Tetragonal Ru2Ni2CuAl5 from first principles

This crystal was modelled from Ir2Ni2CuAl5 (P4/mmm; itself made from NiAl by substitution) by replacing Ir by Ru.

How was it computed?
We optimised the atoms and lattice with plane-wave PBE in GPAW, keeping the symmetry. For comparison we relaxed it with the machine-learned potential PET-OMat-S.

Computing times, on virtual CPUs of a shared server
Method | k-points | One run
PBE (GPAW) | 11×11×2 | 90 s on 6 CPUs
LAK (VASP) | 11×11×2 | not given
PET-OMat-S | n/a | under 1 s on 1 CPU
One run is the wall time to compute the 10-atom cell from scratch, at fixed geometry with those k-points, plus any analysis of its bands, orbitals and charges, which differs between methods.

The density of states is a broadened average over interpolated bands, and can be 20% or more from the value at the Fermi level itself. The properties listed below are for a state with no moment on Ni.

Where are the atoms?
data_Ru2Ni2CuAl5
_symmetry_space_group_name_H-M 'P4/mmm'
_symmetry_Int_Tables_number 123
_cell_length_a 3.031
_cell_length_b 3.031
_cell_length_c 14.17
_cell_angle_alpha 90
_cell_angle_beta 90
_cell_angle_gamma 90
loop_
_atom_site_label
_atom_site_fract_x
_atom_site_fract_y
_atom_site_fract_z
Al1 0.5 0.5 0.3041
Al2 0.5 0.5 0.1056
Al3 0.5 0.5 0.5
Ni1 0 0 0.4054
Cu1 0 0 0
Ru1 0 0 0.2027

What does the calculation predict?
Property | Method and value
Formation energy (eV/atom) | PBE gives −0.594, PET-OMat-S gives −0.608
Volume per atom (Å³) | PBE gives 13.02, PET-OMat-S gives 12.94
Bulk modulus (GPa) | PET-OMat-S gives 161
Density of states at E_F (states/eV per atom) | PBE gives 0.35

It has no band gap in PBE, and the states at the Fermi level are mainly Ni d and Ru d.

What is known of its stability?
At 0 K, PET-OMat-S finds no imaginary vibration in a supercell of 40 atoms.